Relaxed structures: CoCu6

Films of CoCu6 were cut with (0001) or (10-11) faces. Each has the bulk's composition, and bare surfaces. Indices refer to the conventional cell of the ordered crystal (R-3m). On the cubic axes of the simpler crystal in which Co and Cu aren't told apart, (0001) is of the type {111} and (10-11) is of the type {955}. The in-plane lattice was held at the bulk's, and all atoms relaxed.

CoCu6 (R-3m), spin-polarized, relaxed in r2SCAN:
{"group": "R-3m", "cell": {"a": 2.514, "c": 43.649}, "sites": [["Co", "3a", 0, 0, 0], ["Cu", "6c", 0, 0, 0.143], ["Cu", "6c", 0, 0, 0.2855], ["Cu", "6c", 0, 0, 0.4288]]}

The (0001) surface of CoCu6 (R-3m), 14.4 Å film, spin-polarized, relaxed in r2SCAN:
7
Lattice="2.5138 0 0 -1.2569 2.177 0 0 0 25.3602" pbc="T T F"
Cu 1.257 0.726 6.464
Cu 0 1.451 8.518
Cu 0 0 10.591
Co 1.257 0.726 12.68
Cu 0 1.451 14.769
Cu 0 0 16.842
Cu 1.257 0.726 18.896

The (0001) surface of CoCu6 (R-3m), 14.4 Å film, spin-polarized, relaxed in PBEsol:
7
Lattice="2.5021 0 0 -1.251 2.1669 0 0 0 25.3602" pbc="T T F"
Cu 1.251 0.722 6.524
Cu 0 1.445 8.573
Cu 0 0 10.636
Co 1.251 0.722 12.68
Cu 0 1.445 14.725
Cu 0 0 16.787
Cu 1.251 0.722 18.836

The (10-11) surface of CoCu6 (R-3m), 10.8 Å film, spin-polarized, relaxed in r2SCAN:
35
Lattice="14.6229 0.0053 0 -0.217 2.5044 0 0 0 23.5109" pbc="T T F"
Cu 4.297 0.372 6.571
Cu 12.48 2.343 6.895
Cu 6.242 1.802 7.102
Co -0.009 1.261 7.603
Cu 8.41 0.729 7.702
Cu 2.227 0.193 7.944
Cu 10.382 2.161 8.271
Cu 4.204 1.626 8.657
Cu 12.565 1.089 9.001
Cu 6.433 0.557 9.275
Co 0.225 0.02 9.637
Cu 8.422 1.991 9.87
Cu 2.23 1.455 10.168
Cu 10.611 0.919 10.507
Cu 4.446 0.385 10.82
Cu 12.611 2.354 11.165
Cu 6.434 1.819 11.455
Co 0.218 1.281 11.755
Cu 8.625 0.747 12.056
Cu 2.449 0.212 12.346
Cu 10.614 2.181 12.69
Cu 4.448 1.647 13.004
Cu 12.829 1.111 13.343
Cu 6.637 0.575 13.641
Co 0.428 0.037 13.874
Cu 8.627 2.009 14.236
Cu 2.495 1.478 14.509
Cu 10.856 0.94 14.854
Cu 4.678 0.405 15.24
Cu 12.832 2.373 15.567
Cu 6.65 1.838 15.809
Co 0.446 1.3 15.908
Cu 8.818 0.764 16.409
Cu 2.58 0.223 16.616
Cu 10.762 2.194 16.94

The (10-11) surface of CoCu6 (R-3m), 10.8 Å film, spin-polarized, relaxed in PBEsol:
35
Lattice="14.4948 0 0 -0.216 2.4927 0 0 0 23.5109" pbc="T T F"
Cu 4.252 0.368 6.566
Cu 12.415 2.331 6.956
Cu 6.189 1.792 7.105
Co 0.023 1.258 7.645
Cu 8.347 0.723 7.714
Cu 2.204 0.191 7.936
Cu 10.31 2.149 8.287
Cu 4.161 1.616 8.651
Cu 12.475 1.081 9.049
Cu 6.375 0.552 9.273
Co 0.213 0.018 9.65
Cu 8.354 1.979 9.879
Cu 2.183 1.445 10.154
Cu 10.527 0.912 10.524
Cu 4.391 0.38 10.806
Cu 12.516 2.34 11.194
Cu 6.372 1.808 11.448
Co 0.216 1.274 11.755
Cu 8.555 0.741 12.063
Cu 2.41 0.209 12.317
Cu 10.535 2.168 12.704
Cu 4.4 1.637 12.987
Cu 12.743 1.104 13.357
Cu 6.573 0.569 13.632
Co 0.435 0.038 13.861
Cu 8.551 1.997 14.238
Cu 2.452 1.468 14.462
Cu 10.766 0.933 14.86
Cu 4.617 0.4 15.224
Cu 12.723 2.358 15.575
Cu 6.58 1.826 15.797
Co 0.409 1.291 15.866
Cu 8.738 0.757 16.406
Cu 2.511 0.218 16.555
Cu 10.675 2.18 16.945
